Relaxed structures: WCoGe2Si2

One point defect at a time was put into WCoGe2Si2: Ge vacancy; W-on-Ge antisite. The perfect cell has 24 atoms. Its lattice was held, and the atoms relaxed.

WCoGe2Si2 (P4/mmm), relaxed in r2SCAN:
{"group": "P4/mmm", "cell": {"a": 3.247, "c": 7.649}, "sites": [["Co", "1a", 0, 0, 0], ["Ge", "2h", 0.5, 0.5, 0.1559], ["Si", "2g", 0, 0, 0.33], ["W", "1d", 0.5, 0.5, 0.5]]}

A neutral Ge vacancy in WCoGe2Si2 (P4/mmm), 24-atom cell, relaxed in r2SCAN:
{"group": "I4mm", "cell": {"a": 6.493, "c": 15.298}, "sites": [["Co", "8c", 0.2321, 0.2321, 0.7471], ["Ge", "2a", 0, 0, 0.2074], ["Ge", "2a", 0, 0, 0.668], ["Ge", "2a", 0, 0, 0.8315], ["Ge", "4b", 0, 0.5, 0.1703], ["Ge", "4b", 0, 0.5, 0.3277], ["Si", "8c", 0.2344, 0.2344, 0.4114], ["Si", "8c", 0.2427, 0.2427, 0.0835], ["W", "2a", 0, 0, 0.5021], ["W", "2a", 0, 0, 0.9986], ["W", "4b", 0, 0.5, 0.5]]}

A neutral Ge vacancy in WCoGe2Si2 (P4/mmm), 24-atom cell, relaxed in PBEsol:
{"group": "I4mm", "cell": {"a": 6.462, "c": 15.361}, "sites": [["Co", "8c", 0.2297, 0.2297, 0.7471], ["Ge", "2a", 0, 0, 0.2154], ["Ge", "2a", 0, 0, 0.6669], ["Ge", "2a", 0, 0, 0.8315], ["Ge", "4b", 0, 0.5, 0.1698], ["Ge", "4b", 0, 0.5, 0.3273], ["Si", "8c", 0.2341, 0.2341, 0.4109], ["Si", "8c", 0.2407, 0.2407, 0.0836], ["W", "2a", 0, 0, 0.5021], ["W", "2a", 0, 0, 0.997], ["W", "4b", 0, 0.5, 0.4993]]}

A neutral W-on-Ge antisite in WCoGe2Si2 (P4/mmm), 24-atom cell, relaxed in r2SCAN:
24
Lattice="0 6.4932 0 -6.4932 0 0 3.2466 3.2466 7.6491" pbc="T T T"
Co -3.083 6.426 0.052
Co -0.192 6.426 0.052
W -4.884 2.344 1.018
Ge -1.638 1.617 1.219
Ge -4.884 5.008 1.224
Ge -1.638 4.908 1.277
Si -3.354 6.62 2.469
Si 0.079 6.62 2.469
Si -3.219 3.211 2.638
Si -0.057 3.211 2.638
W -1.638 4.843 3.876
W 1.609 4.838 3.86
W -1.638 8.084 3.873
W 1.609 8.08 3.882
Si -3.272 3.206 5.141
Si -0.003 3.206 5.141
Si -3.311 6.446 5.112
Si 0.036 6.446 5.112
Ge 1.609 4.857 6.446
Ge 1.609 8.176 6.423
Ge -1.638 7.767 6.524
Ge -1.638 4.452 6.561
Co 0.306 6.595 7.568
Co 2.912 6.595 7.568

A neutral W-on-Ge antisite in WCoGe2Si2 (P4/mmm), 24-atom cell, relaxed in PBEsol:
24
Lattice="0 6.4624 0 -6.4624 0 0 3.2312 3.2312 7.6806" pbc="T T T"
Co -3.096 6.363 0.048
Co -0.164 6.363 0.048
W -4.861 2.246 1.06
Ge -1.63 1.603 1.219
Ge -4.861 4.892 1.246
Ge -1.63 4.882 1.285
Si -3.361 6.591 2.468
Si 0.101 6.591 2.468
Si -3.211 3.194 2.651
Si -0.048 3.194 2.651
W -1.63 4.823 3.883
W 1.601 4.83 3.883
W -1.63 8.035 3.881
W 1.601 8.045 3.913
Si -3.276 6.422 5.147
Si 0.017 6.422 5.147
Si -3.25 3.194 5.157
Si -0.01 3.194 5.157
Ge 1.601 4.831 6.474
Ge -1.63 7.863 6.533
Ge 1.601 8.13 6.451
Ge -1.63 4.523 6.557
Co 0.284 6.569 7.6
Co 2.919 6.569 7.6
